Magnetic moments of TlNiHfF7 (Cmcm)

The starting structure is that of TlCdZrF7 (Cmcm), with Cd replaced by Ni, and Zr replaced by Hf.

VASP relaxed the atoms and the lattice in PBE+U, with PBE PAW potentials (F, Ni_pv, Hf_pv, Tl_d), a 520 eV cutoff, Gaussian smearing of 0.05 eV, U = 6.2 eV on Ni d and 4×4×3 k-points along the computed cell's own vectors. r2SCAN was run once at that geometry, with no U, from the same starting spins. The spins are collinear and spin–orbit coupling is left out, so no moment has an orbital part. An atom's moment is the part within a sphere round it, so the atoms' moments needn't add up to the cell's. In a test, such moments on V to Ni lay typically 0.2 to 0.4 μB from measured ordered moments. In a test, a search of spin orders like the one below ended with antiparallel spins for three in four known antiferromagnets, and with parallel ones for seven in eight ferromagnets.

Computing times, on virtual CPUs of a shared Intel Xeon server
Method | k-points | Work | Runs | Total CPU time
PBE+U (VASP) | 4×4×3 | 1 cell of 20 atoms, relaxed | 3 | 90 min
r2SCAN (VASP) | 4×4×3 | 1 cell of 20 atoms, fixed geometry | 1 | 74 min
A total includes any relaxation, mostly from another method's geometry, and further runs for band edges, spin states, other properties or references, whose cells and meshes can differ.

A machine-learned potential finds that the relaxed structure, once disturbed, distorts and gains about 20 meV per atom or more. The PBE+U formation energy is against the pure elements, each relaxed by the same method but with no U on Ni. It includes the fitted corrections of Wang et al. (2021) that the Materials Project uses: −0.462 eV for each F and −2.541 eV for each Ni. In a test on known compounds, such values lay typically 0.05 eV per atom from measured enthalpies, and over 0.18 in one case of ten. It doesn't show whether the crystal is stable against other compounds.

The crystal is orthorhombic (Cmcm). Its 20-atom cell in JSON:
{"lattice_angstrom": [[3.2703, -5.6602, 0.0], [3.2703, 5.6602, 0.0], [0.0, 0.0, 8.0693]], "species": ["F", "F", "F", "F", "F", "F", "F", "F", "F", "F", "F", "F", "F", "F", "Ni", "Ni", "Hf", "Hf", "Tl", "Tl"], "fractional": [[0.8108, 0.1892, 0.5006], [0.8347, 0.5625, 0.75], [0.4375, 0.1653, 0.75], [0.1653, 0.4375, 0.25], [0.8108, 0.1892, 0.9994], [0.1892, 0.8108, 0.4994], [0.8507, 0.5251, 0.25], [0.4749, 0.1493, 0.25], [0.5625, 0.8347, 0.25], [0.5251, 0.8507, 0.75], [0.1892, 0.8108, 0.0006], [0.1493, 0.4749, 0.75], [0.0014, 0.9986, 0.75], [0.9986, 0.0014, 0.25], [0.8225, 0.1775, 0.75], [0.1775, 0.8225, 0.25], [0.1839, 0.8161, 0.75], [0.8161, 0.1839, 0.25], [0.5, 0.5, 0.5], [0.5, 0.5, 0.0]]}

Spin moments in μB, in the same order of atoms:
PBE+U: 0.02 0.00 0.00 0.00 0.02 0.02 0.02 0.02 0.00 0.02 0.02 0.02 0.02 0.02 1.86 1.86 0.02 0.02 0.00 0.00
r2SCAN: 0.02 0.01 0.01 0.01 0.02 0.02 0.03 0.03 0.01 0.03 0.02 0.03 0.03 0.03 1.79 1.79 0.02 0.02 0.00 0.00

Net spin moment of the 20-atom cell: PBE+U gives 4.00 μB, r2SCAN gives 4.00 μB
Formation energy: PBE+U gives −3.215 eV/atom
Volume: PBE+U gives 14.94 Å³ per atom

In PBE+U the state given has parallel spins, and a gap at the computed k-points. Its spins started with sizes of 3 μB on Ni. The crystal was first relaxed from a start with parallel spins, and one other pattern of signs was then tried at that geometry. The first state is the one given. The other had antiparallel spins that cancel, and lay within 1 meV per atom of Ni of it, above or below. So small a difference leaves the true order open. The relaxation kept the symmetry of the atoms and their starting spins. Any distortions of under 0.02 Å were then averaged out.